Computed properties of NiPt7GeSi7 (Pm)

NiPt7GeSi7 was built from Ni8GeSi7 (Pm; itself made from NiSi by substitution) by replacing 87.5% of the Ni by Pt in an ordered pattern.

Method
Structure relaxed by PBE in a DFT program. Relaxed separately: the machine-learned potential PET-OMat-S and r2SCAN.

Computing times, on virtual CPUs of a shared Intel Xeon (Granite Rapids) server
Method | k-points | One run
PBE | 6×9×3 | 3.9 min on 2 CPUs
r2SCAN | 6×9×3 | 2.4 min on 4 CPUs
PET-OMat-S | n/a | under 1 s on 1 CPU
One run is the wall time to compute the 16-atom cell from scratch, at fixed geometry with those k-points, plus any analysis of its bands, orbitals and charges, which differs between methods.

The density of states is a broadened average over interpolated bands, and can be 20% or more from the value at the Fermi level itself. The properties listed below are for a state with no moment on Ni.

Properties
Property | PBE | PET-OMat-S | r2SCAN
Formation energy (eV/atom) | −0.617 | −0.609 | −0.631
Volume per atom (Å³) | 15.20 | 15.13 | 14.88
Density of states within 0.4 eV of E_F (states/eV per atom) | 0.27 | n/a | 0.24

It has no band gap in PBE, and the states at the Fermi level are mainly Pt d and Si p.

Stability
At 0 K, PET-OMat-S finds a vibration that is very soft or unstable.

Structure
The crystal is monoclinic (Pm). Its primitive cell in extended XYZ format, in Å:
16
Lattice="5.6246 0.0061 0 0 0 3.6021 -0.0049 -12.0004 0" pbc="T T T"
Si 1.026 -2.502 0
Si 1.752 -5.587 1.801
Si 3.822 -0.449 0
Si 4.695 -9.37 1.801
Si 0.96 -8.415 0
Si 1.789 -11.453 1.801
Si 3.868 -6.568 0
Pt 2.752 -4.205 0
Pt 2.809 -1.773 1.801
Pt 0.027 -5.023 0
Pt 0.028 -1.124 1.801
Pt 2.764 -10.127 0
Pt 2.825 -7.811 1.801
Pt 5.581 -10.8 0
Ni 0.026 -7.203 1.801
Ge 4.61 -3.548 1.801